Relaxed structures: ZrMnGa5

In ZrMnGa5, one Zr atom in 4 was replaced by Na or Ta. All runs used one cell of 28 atoms, in which the atoms and the lattice relaxed.

Na substituting for Zr in ZrMnGa5 (P4/mmm), 1 in 4, spin-polarized, relaxed in PBEsol:
{"group": "I4/mmm", "cell": {"a": 8.229, "c": 13.381}, "sites": [["Ga", "8h", 0.2497, 0.2497, 0.5], ["Ga", "16n", 0, 0.2485, 0.1513], ["Ga", "16n", 0, 0.2507, 0.3493], ["Mn", "4d", 0, 0.5, 0.25], ["Mn", "4e", 0, 0, 0.2507], ["Na", "2a", 0, 0, 0], ["Zr", "2b", 0, 0, 0.5], ["Zr", "4c", 0, 0.5, 0]]}

Na substituting for Zr in ZrMnGa5 (P4/mmm), 1 in 4, spin-polarized, relaxed in r2SCAN (doubtful):
{"group": "I4/mmm", "cell": {"a": 8.295, "c": 13.672}, "sites": [["Ga", "8h", 0.2493, 0.2493, 0], ["Ga", "16n", 0, 0.2485, 0.1471], ["Ga", "16n", 0, 0.2507, 0.3521], ["Mn", "4d", 0, 0.5, 0.25], ["Mn", "4e", 0, 0, 0.2492], ["Na", "2a", 0, 0, 0], ["Zr", "2b", 0, 0, 0.5], ["Zr", "4c", 0, 0.5, 0]]}

Ta substituting for Zr in ZrMnGa5 (P4/mmm), 1 in 4, spin-polarized, relaxed in PBEsol (doubtful):
{"group": "I4/mmm", "cell": {"a": 8.157, "c": 13.327}, "sites": [["Ga", "8h", 0.2478, 0.2478, 0], ["Ga", "16n", 0, 0.2475, 0.1514], ["Ga", "16n", 0, 0.2497, 0.3473], ["Mn", "4d", 0, 0.5, 0.25], ["Mn", "4e", 0, 0, 0.2498], ["Ta", "2a", 0, 0, 0], ["Zr", "2b", 0, 0, 0.5], ["Zr", "4c", 0, 0.5, 0]]}

Ta substituting for Zr in ZrMnGa5 (P4/mmm), 1 in 4, spin-polarized, relaxed in r2SCAN (doubtful):
{"group": "I4/mmm", "cell": {"a": 8.118, "c": 13.919}, "sites": [["Ga", "8h", 0.2477, 0.2477, 0], ["Ga", "16n", 0, 0.2469, 0.1469], ["Ga", "16n", 0, 0.2495, 0.3526], ["Mn", "4d", 0, 0.5, 0.25], ["Mn", "4e", 0, 0, 0.2504], ["Ta", "2a", 0, 0, 0], ["Zr", "2b", 0, 0, 0.5], ["Zr", "4c", 0, 0.5, 0]]}
